Computed properties of La2Pt4InSi3 (P-4m2)

This crystal was modelled from La2Pt4InSn3 (P-4m2) by replacing Sn by Si.

How was it computed?
The geometry is from r2SCAN (VASP, 450 eV cutoff) under symmetry constraints. Single-point runs followed with TASK (VASP). Values from PBEsol (VASP) and the machine-learned potential PET-MAD-S 1.6 follow a separate relaxation.

Computing times, on virtual CPUs of a shared Intel Xeon server
Method | k-points | One run
r2SCAN (VASP) | 7×7×3 | 5 min on 1 CPU
PBEsol (VASP) | 7×7×3 | 3.3 min on 1 CPU
TASK (VASP) | 7×7×3 | 23 min on 1 CPU
PET-MAD-S 1.6 | n/a | under 1 s on 1 CPU
One run is the wall time to compute the 10-atom cell from scratch, at fixed geometry with those k-points, plus any analysis of its bands, orbitals and charges, which differs between methods.

Optical values are for the mean permittivity over polarisations, from direct transitions, broadened by 0.1 eV or more, and lack excitons, local fields and phonons. They have a k-mesh of their own (10×10×4), which can leave them a few per cent off. Free electrons have Gaussian fillings of 0.2 eV here, and an assumed damping of 0.1 eV. In tests on known metals, the reflectance of orange or red light was typically 5 points off, but up to 30 in coloured ones such as copper and gold. In tests on known crystals, the index and extinction at 193 nm were typically 0.1 off, and at times 0.6. TASK is a meta-GGA for band gaps, whose exchange depends strongly on the kinetic energy density, with LDA correlation.

What does the calculation predict?
Formation energy (eV/atom): r2SCAN gives −1.099, PBEsol gives −1.039, PET-MAD-S 1.6 gives −1.095
Volume per atom (Å³): r2SCAN gives 19.33, PBEsol gives 18.90, PET-MAD-S 1.6 gives 19.24
Reflectance at 589 nm (%): r2SCAN gives 46.5, PBEsol gives 44.8, TASK gives 48.6
Refractive index at 589 nm: r2SCAN gives 2.34, PBEsol gives 2.64, TASK gives 2.17
Extinction coefficient at 193 nm: r2SCAN gives 2.02, PBEsol gives 2.15, TASK gives 1.78
Bulk modulus (GPa): PET-MAD-S 1.6 gives 120

It has no band gap in r2SCAN.

What is known of its stability?
At 0 K, PET-MAD-S 1.6 finds no imaginary vibration in a supercell of 40 atoms.

Where are the atoms?
{"space_group": "P-4m2 (No. 115)", "abc_angstrom": [4.335, 4.335, 10.286], "angles": [90, 90, 90], "sites": [["In", "1c", 0.5, 0.5, 0.5], ["Si", "1d", 0, 0, 0.5], ["Si", "2g", 0.5, 0, 0.121], ["La", "2g", 0, 0.5, 0.2451], ["Pt", "1a", 0, 0, 0], ["Pt", "1b", 0.5, 0.5, 0], ["Pt", "2g", 0.5, 0, 0.3534]]}